Relaxed structures: LiAgPb2Te2F2

In LiAgPb2Te2F2, every Pb atom was replaced by Sr, Sn or Ba. Each began in the structure of LiAgPb2Te2F2, and the atoms and the lattice relaxed within its symmetry.

LiAgPb2Te2F2 (P-4m2), relaxed in LDA (GPAW):
{"group": "P-4m2", "cell": {"a": 4.197, "c": 9.392}, "sites": [["Ag", "1a", 0, 0, 0], ["F", "1c", 0.5, 0.5, 0.5], ["F", "1d", 0, 0, 0.5], ["Li", "1b", 0.5, 0.5, 0], ["Pb", "2g", 0, 0.5, 0.3513], ["Te", "2g", 0, 0.5, 0.8073]]}

LiAgSr2Te2F2 (P-4m2), relaxed in LDA (GPAW):
{"group": "P-4m2", "cell": {"a": 4.244, "c": 9.196}, "sites": [["Ag", "1a", 0, 0, 0], ["F", "1c", 0.5, 0.5, 0.5], ["F", "1d", 0, 0, 0.5], ["Li", "1b", 0.5, 0.5, 0], ["Sr", "2g", 0, 0.5, 0.3627], ["Te", "2g", 0, 0.5, 0.8083]]}

LiAgSr2Te2F2 (P-4m2), relaxed in r2SCAN (VASP):
{"group": "P-4m2", "cell": {"a": 4.343, "c": 9.526}, "sites": [["Ag", "1a", 0, 0, 0], ["F", "1c", 0.5, 0.5, 0.5], ["F", "1d", 0, 0, 0.5], ["Li", "1b", 0.5, 0.5, 0], ["Sr", "2g", 0, 0.5, 0.3641], ["Te", "2g", 0, 0.5, 0.8096]]}

LiAgSn2Te2F2 (P-4m2), unstable to distortion according to a learned potential, relaxed in LDA (GPAW):
{"group": "P-4m2", "cell": {"a": 4.129, "c": 9.376}, "sites": [["Ag", "1a", 0, 0, 0], ["F", "1c", 0.5, 0.5, 0.5], ["F", "1d", 0, 0, 0.5], ["Li", "1b", 0.5, 0.5, 0], ["Sn", "2g", 0, 0.5, 0.3533], ["Te", "2g", 0, 0.5, 0.8029]]}

LiAgSn2Te2F2 (P-4m2), unstable to distortion according to a learned potential, relaxed in r2SCAN (VASP):
{"group": "P-4m2", "cell": {"a": 4.224, "c": 9.649}, "sites": [["Ag", "1a", 0, 0, 0], ["F", "1c", 0.5, 0.5, 0.5], ["F", "1d", 0, 0, 0.5], ["Li", "1b", 0.5, 0.5, 0], ["Sn", "2g", 0, 0.5, 0.3551], ["Te", "2g", 0, 0.5, 0.8041]]}

LiAgSn2Te2F2 (P-4m2), unstable to distortion according to a learned potential, relaxed in HSE06 (VASP):
{"group": "P-4m2", "cell": {"a": 4.214, "c": 9.734}, "sites": [["Ag", "1a", 0, 0, 0], ["F", "1c", 0.5, 0.5, 0.5], ["F", "1d", 0, 0, 0.5], ["Li", "1b", 0.5, 0.5, 0], ["Sn", "2g", 0, 0.5, 0.3545], ["Te", "2g", 0, 0.5, 0.805]]}

LiAgBa2Te2F2 (P-4m2), relaxed in PBEsol (VASP):
{"group": "P-4m2", "cell": {"a": 4.474, "c": 9.52}, "sites": [["Ag", "1a", 0, 0, 0], ["Ba", "2g", 0, 0.5, 0.3524], ["F", "1c", 0.5, 0.5, 0.5], ["F", "1d", 0, 0, 0.5], ["Li", "1b", 0.5, 0.5, 0], ["Te", "2g", 0, 0.5, 0.8213]]}

LiAgBa2Te2F2 (P-4m2), relaxed in LDA (GPAW):
{"group": "P-4m2", "cell": {"a": 4.438, "c": 9.342}, "sites": [["Ag", "1a", 0, 0, 0], ["Ba", "2g", 0, 0.5, 0.3516], ["F", "1c", 0.5, 0.5, 0.5], ["F", "1d", 0, 0, 0.5], ["Li", "1b", 0.5, 0.5, 0], ["Te", "2g", 0, 0.5, 0.8217]]}

LiAgBa2Te2F2 (P-4m2), held on the lattice of LiAgPb2Te2F2, relaxed in PBEsol (VASP):
{"group": "P-4m2", "cell": {"a": 4.25, "c": 9.559}, "sites": [["Ag", "1a", 0, 0, 0], ["Ba", "2g", 0, 0.5, 0.3477], ["F", "1c", 0.5, 0.5, 0.5], ["F", "1d", 0, 0, 0.5], ["Li", "1b", 0.5, 0.5, 0], ["Te", "2g", 0, 0.5, 0.82]]}

LiAgBa2Te2F2 (P-4m2), held on the lattice of LiAgPb2Te2F2, relaxed in LDA (GPAW):
{"group": "P-4m2", "cell": {"a": 4.196, "c": 9.394}, "sites": [["Ag", "1a", 0, 0, 0], ["Ba", "2g", 0, 0.5, 0.3462], ["F", "1c", 0.5, 0.5, 0.5], ["F", "1d", 0, 0, 0.5], ["Li", "1b", 0.5, 0.5, 0], ["Te", "2g", 0, 0.5, 0.8205]]}

LiAgBa2Te2F2 (P-4m2), held on the lattice of LiAgPb2Te2F2, relaxed in r2SCAN (VASP):
{"group": "P-4m2", "cell": {"a": 4.301, "c": 9.671}, "sites": [["Ag", "1a", 0, 0, 0], ["Ba", "2g", 0, 0.5, 0.349], ["F", "1c", 0.5, 0.5, 0.5], ["F", "1d", 0, 0, 0.5], ["Li", "1b", 0.5, 0.5, 0], ["Te", "2g", 0, 0.5, 0.8209]]}

LiAgBa2Te2F2 (P-4m2), held on the lattice of LiAgPb2Te2F2, relaxed in HSE06 (VASP):
{"group": "P-4m2", "cell": {"a": 4.285, "c": 9.788}, "sites": [["Ag", "1a", 0, 0, 0], ["Ba", "2g", 0, 0.5, 0.3491], ["F", "1c", 0.5, 0.5, 0.5], ["F", "1d", 0, 0, 0.5], ["Li", "1b", 0.5, 0.5, 0], ["Te", "2g", 0, 0.5, 0.8216]]}
